Relaxed structures: TaWCu6

In TaWCu6, every Cu atom was replaced by Al or Ni. Each began in the structure of TaWCu6, and the atoms and the lattice relaxed within its symmetry.

TaWCu6 (P-6m2), unstable to distortion according to a learned potential, relaxed in PBEsol (GPAW):
{"group": "P-6m2", "cell": {"a": 5.347, "c": 4.14}, "sites": [["Cu", "3j", 0.507, 0.0141, 0], ["Cu", "3k", 0.336, 0.168, 0.5], ["Ta", "1d", "1/3", "2/3", 0.5], ["W", "1a", 0, 0, 0]]}

TaWAl6 (P-6m2), held on the lattice of TaWCu6, relaxed in PBEsol (GPAW):
{"group": "P-6m2", "cell": {"a": 5.348, "c": 4.139}, "sites": [["Al", "3j", 0.5034, 0.0068, 0], ["Al", "3k", 0.3368, 0.1684, 0.5], ["Ta", "1d", "1/3", "2/3", 0.5], ["W", "1a", 0, 0, 0]]}
